Relaxed structures: Ir3CuZn4

The Cu and Ir atoms of Ir3CuZn4 were arranged in different patterns on the sites that they share. All patterns used one cell of 16 atoms with 8 of these sites, and the atoms and the lattice relaxed.

Ir3CuZn4 (Fmmm), relaxed in r2SCAN (VASP):
{"group": "Fmmm", "cell": {"a": 5.985, "b": 5.997, "c": 11.943}, "sites": [["Cu", "4b", 0, 0, 0.5], ["Ir", "4a", 0, 0, 0], ["Ir", "8i", 0, 0, 0.2485], ["Zn", "16j", 0.25, 0.25, 0.1244]]}

Ir3CuZn4 (started in Fmmm), relaxed in PBEsol (Quantum ESPRESSO) (doubtful: it relaxed to a cell whose proportions differ from the given one's by over 8%):
{"group": "I4/mmm", "cell": {"a": 4.202, "c": 11.898}, "sites": [["Cu", "2b", 0, 0, 0.5], ["Ir", "2a", 0, 0, 0], ["Ir", "4e", 0, 0, 0.2482], ["Zn", "8g", 0, 0.5, 0.124]]}

Ir3CuZn4 (Cmmm), relaxed in r2SCAN (VASP):
{"group": "Cmmm", "cell": {"a": 5.974, "b": 11.764, "c": 3.052}, "sites": [["Cu", "2b", 0, 0.5, 0], ["Ir", "2a", 0, 0, 0], ["Ir", "4i", 0, 0.2557, 0], ["Zn", "8q", 0.2485, 0.1244, 0.5]]}

Ir3CuZn4 (Cmmm), relaxed in PBEsol (Quantum ESPRESSO) (doubtful: it relaxed to a cell whose proportions differ from the given one's by over 8%):
{"group": "Cmmm", "cell": {"a": 5.933, "b": 11.705, "c": 3.026}, "sites": [["Cu", "2b", 0, 0.5, 0], ["Ir", "2a", 0, 0, 0], ["Ir", "4i", 0, 0.2543, 0], ["Zn", "8q", 0.2496, 0.3761, 0.5]]}

Ir3CuZn4 (Pmmm), relaxed in r2SCAN (VASP):
{"group": "Pmmm", "cell": {"a": 3.018, "b": 5.951, "c": 5.961}, "sites": [["Cu", "1a", 0, 0, 0], ["Ir", "1c", 0, 0, 0.5], ["Ir", "1e", 0, 0.5, 0], ["Ir", "1g", 0, 0.5, 0.5], ["Zn", "4v", 0.5, 0.2485, 0.2485]]}

Ir3CuZn4 (Pmmm), relaxed in PBEsol (Quantum ESPRESSO) (doubtful: it relaxed to a cell whose proportions differ from the given one's by over 8%):
{"group": "Pmmm", "cell": {"a": 2.993, "b": 5.913, "c": 5.93}, "sites": [["Cu", "1a", 0, 0, 0], ["Ir", "1c", 0, 0, 0.5], ["Ir", "1e", 0, 0.5, 0], ["Ir", "1g", 0, 0.5, 0.5], ["Zn", "4v", 0.5, 0.2477, 0.2476]]}
